Relaxed structures: SrRuO3

In SrRuO3, every Sr atom was replaced by Ca, Ba or Pb. Each began in the structure of SrRuO3, and the atoms and the lattice relaxed within its symmetry.

SrRuO3 (Pm-3m), spin-polarized, unstable to distortion according to a learned potential, relaxed in PBE (Quantum ESPRESSO):
{"group": "Pm-3m", "cell": {"a": 3.963}, "sites": [["O", "3d", 0, 0, 0.5], ["Ru", "1a", 0, 0, 0], ["Sr", "1b", 0.5, 0.5, 0.5]]}

CaRuO3 (Pm-3m), spin-polarized, unstable to distortion according to a learned potential, relaxed in PBE (Quantum ESPRESSO):
{"group": "Pm-3m", "cell": {"a": 3.914}, "sites": [["Ca", "1b", 0.5, 0.5, 0.5], ["O", "3d", 0, 0, 0.5], ["Ru", "1a", 0, 0, 0]]}

CaRuO3 (Pm-3m), spin-polarized, unstable to distortion according to a learned potential, relaxed in LDA (VASP) (doubtful):
{"group": "Pm-3m", "cell": {"a": 3.829}, "sites": [["Ca", "1b", 0.5, 0.5, 0.5], ["O", "3d", 0, 0, 0.5], ["Ru", "1a", 0, 0, 0]]}

CaRuO3 (Pm-3m), spin-polarized, unstable to distortion according to a learned potential, relaxed in r2SCAN (VASP):
{"group": "Pm-3m", "cell": {"a": 3.899}, "sites": [["Ca", "1b", 0.5, 0.5, 0.5], ["O", "3d", 0, 0, 0.5], ["Ru", "1a", 0, 0, 0]]}

BaRuO3 (Pm-3m), spin-polarized, relaxed in PBE (Quantum ESPRESSO):
{"group": "Pm-3m", "cell": {"a": 4.044}, "sites": [["Ba", "1b", 0.5, 0.5, 0.5], ["O", "3d", 0, 0, 0.5], ["Ru", "1a", 0, 0, 0]]}

PbRuO3 (Pm-3m), spin-polarized, unstable to distortion according to a learned potential, relaxed in PBE (Quantum ESPRESSO):
{"group": "Pm-3m", "cell": {"a": 3.984}, "sites": [["O", "3d", 0, 0, 0.5], ["Pb", "1b", 0.5, 0.5, 0.5], ["Ru", "1a", 0, 0, 0]]}

PbRuO3 (Pm-3m), spin-polarized, unstable to distortion according to a learned potential, relaxed in LDA (VASP):
{"group": "Pm-3m", "cell": {"a": 3.897}, "sites": [["O", "3d", 0, 0, 0.5], ["Pb", "1b", 0.5, 0.5, 0.5], ["Ru", "1a", 0, 0, 0]]}

PbRuO3 (Pm-3m), spin-polarized, unstable to distortion according to a learned potential, relaxed in r2SCAN (VASP):
{"group": "Pm-3m", "cell": {"a": 3.96}, "sites": [["O", "3d", 0, 0, 0.5], ["Pb", "1b", 0.5, 0.5, 0.5], ["Ru", "1a", 0, 0, 0]]}

CaRuO3 (Pm-3m), held on the lattice of SrRuO3, spin-polarized, relaxed in PBE (Quantum ESPRESSO):
{"group": "Pm-3m", "cell": {"a": 3.963}, "sites": [["Ca", "1b", 0.5, 0.5, 0.5], ["O", "3d", 0, 0, 0.5], ["Ru", "1a", 0, 0, 0]]}

CaRuO3 (Pm-3m), held on the lattice of SrRuO3, spin-polarized, relaxed in LDA (VASP) (doubtful):
{"group": "Pm-3m", "cell": {"a": 3.874}, "sites": [["Ca", "1b", 0.5, 0.5, 0.5], ["O", "3d", 0, 0, 0.5], ["Ru", "1a", 0, 0, 0]]}

CaRuO3 (Pm-3m), held on the lattice of SrRuO3, spin-polarized, relaxed in r2SCAN (VASP):
{"group": "Pm-3m", "cell": {"a": 3.952}, "sites": [["Ca", "1b", 0.5, 0.5, 0.5], ["O", "3d", 0, 0, 0.5], ["Ru", "1a", 0, 0, 0]]}
